Relaxed structures: TaNbO5

Hydrostatic pressure was applied to TaNbO5. The atoms and the lattice relaxed at each pressure.

TaNbO5 (P21/m), at 4 GPa, relaxed in PBEsol:
{"group": "P2_1/m", "cell": {"a": 3.879, "b": 3.805, "c": 12.858, "beta": 90.5}, "sites": [["Nb", "2e", 0.0541, 0.75, 0.897], ["O", "2e", 0.0017, 0.75, 0.7508], ["O", "2e", 0.002, 0.75, 0.4351], ["O", "2e", 0.0023, 0.25, 0.9345], ["O", "2e", 0.4833, 0.25, 0.0994], ["O", "2e", 0.4893, 0.75, 0.6015], ["Ta", "2e", 0.0321, 0.25, 0.3959]]}

TaNbO5 (P21/m), at 8 GPa, relaxed in PBEsol:
{"group": "P2_1/m", "cell": {"a": 3.855, "b": 3.782, "c": 12.784, "beta": 90.49}, "sites": [["Nb", "2e", 0.055, 0.75, 0.8972], ["O", "2e", 0.0016, 0.75, 0.4349], ["O", "2e", 0.002, 0.25, 0.9343], ["O", "2e", 0.002, 0.75, 0.751], ["O", "2e", 0.4798, 0.25, 0.0986], ["O", "2e", 0.4885, 0.75, 0.6011], ["Ta", "2e", 0.0295, 0.25, 0.3958]]}

TaNbO5 (P21/m), at 16 GPa, relaxed in PBEsol:
{"group": "P2_1/m", "cell": {"a": 3.82, "b": 3.742, "c": 12.63, "beta": 90.52}, "sites": [["Nb", "2e", 0.0604, 0.75, 0.8977], ["O", "2e", 0.0012, 0.25, 0.9336], ["O", "2e", 0.0015, 0.75, 0.4345], ["O", "2e", 0.002, 0.75, 0.7514], ["O", "2e", 0.4724, 0.25, 0.097], ["O", "2e", 0.4844, 0.75, 0.6004], ["Ta", "2e", 0.0323, 0.25, 0.3958]]}
